Pb4CdSe3Te2 (R-3m)

This crystal was derived from Pb4SnSe3Te2 (R-3m; itself made from Pb4SnSe5 by substitution) by replacing Sn by Cd.

Method
HSE06: hybrid DFT (our DFT code), gave the structure
r2SCAN: meta-GGA DFT (our DFT code), relaxed for itself
PET-OMat-S: machine-learned potential, relaxed for itself

Computing times, on virtual CPUs of a shared AMD EPYC server
Method | k-points | One run
HSE06 (our DFT code) | 6×6×6 | 45 s on 12 CPUs
r2SCAN (our DFT code) | 6×6×6 | 76 s on 1 CPU
mBEEF (VASP) | 6×6×6 | not given
r2SCAN+rVV10 (our DFT code) | 6×6×6 | 54 s on 1 CPU
PBE0 (our DFT code) | 4×4×4 | 51 s on 4 CPUs
PET-OMat-S | n/a | under 1 s on 1 CPU
One run is the wall time to compute the 10-atom cell from scratch, at fixed geometry with those k-points, plus any analysis of its bands, orbitals and charges, which differs between methods. Semilocal runs correct the energies, forces and stresses of PBE0 (our DFT code) for a coarse k-mesh, and a single run's time leaves them out.

Spin-orbit coupling is left out of the properties listed below, though the crystal holds Pb and Te.

Structure
The crystal is trigonal (R-3m). Its primitive cell in JSON:
{"lattice_angstrom": [[-4.3913, 0.0, 0.0], [2.1956, -3.803, 0.0], [2.1956, 1.2677, 17.9259]], "species": ["Se", "Se", "Se", "Cd", "Te", "Te", "Pb", "Pb", "Pb", "Pb"], "fractional": [[0.388, 0.694, 0.082], [0.0, 0.5, 0.5], [0.612, 0.306, 0.918], [0.0, 0.0, 0.0], [0.1944, 0.0972, 0.2917], [0.8056, 0.9028, 0.7083], [0.2126, 0.6063, 0.819], [0.3987, 0.1993, 0.598], [0.6013, 0.8007, 0.402], [0.7874, 0.3937, 0.181]]}

Properties
Method | Band gap (eV) | Formation energy (eV/atom) | Volume per atom (Å³) | Bulk modulus (GPa)
HSE06 | 0.99 | −0.528 | 29.94 | n/a
r2SCAN | 0.85 | −0.582 | 30.08 | n/a
PET-OMat-S | n/a | −0.470 | 30.71 | 45

In HSE06 the gap is indirect. PBE0 typically makes a semiconductor's gap 0.5 eV too wide. The hybrid PBE0 in our DFT code disagrees on the band gap, giving 1.52 eV. PBEsol in our DFT code disagrees on the band gap, giving 0.45 eV.

Stability
At 0 K, PET-OMat-S finds no imaginary vibration in a supercell of 40 atoms.